Relaxed structures: HfC

Superlattices of HfC and NbC were built with (001) interfaces. Each has n planes of Hf and then n of Nb, and n was varied. Each stands free: its atoms and lattice relaxed, so the two kinds of layer share one in-plane lattice. The two pure crystals are given unstrained, in the same structure.

HfNbC2 (P4/mmm), 1 + 1 superlattice, relaxed in PBEsol (our DFT code):
{"group": "P4/mmm", "cell": {"a": 3.204, "c": 4.508}, "sites": [["C", "1b", 0, 0, 0.5], ["C", "1c", 0.5, 0.5, 0], ["Hf", "1d", 0.5, 0.5, 0.5], ["Nb", "1a", 0, 0, 0]]}

HfNbC2 (P4/mmm), 1 + 1 superlattice, relaxed in RPBE (VASP):
{"group": "P4/mmm", "cell": {"a": 3.245, "c": 4.567}, "sites": [["C", "1b", 0, 0, 0.5], ["C", "1c", 0.5, 0.5, 0], ["Hf", "1d", 0.5, 0.5, 0.5], ["Nb", "1a", 0, 0, 0]]}

HfNbC2 (P4/mmm), 1 + 1 superlattice, relaxed in r2SCAN (our DFT code):
{"group": "P4/mmm", "cell": {"a": 3.227, "c": 4.538}, "sites": [["C", "1b", 0, 0, 0.5], ["C", "1c", 0.5, 0.5, 0], ["Hf", "1d", 0.5, 0.5, 0.5], ["Nb", "1a", 0, 0, 0]]}

HfNbC2 (P4/mmm), 1 + 1 superlattice, relaxed in rev-vdW-DF2 (CP2K):
{"group": "P4/mmm", "cell": {"a": 3.225, "c": 4.541}, "sites": [["C", "1b", 0, 0, 0.5], ["C", "1c", 0.5, 0.5, 0], ["Hf", "1d", 0.5, 0.5, 0.5], ["Nb", "1a", 0, 0, 0]]}

NbC (Fm-3m), relaxed in RPBE (VASP):
{"group": "Fm-3m", "cell": {"a": 4.501}, "sites": [["C", "4b", 0, 0, 0.5], ["Nb", "4a", 0, 0, 0]]}
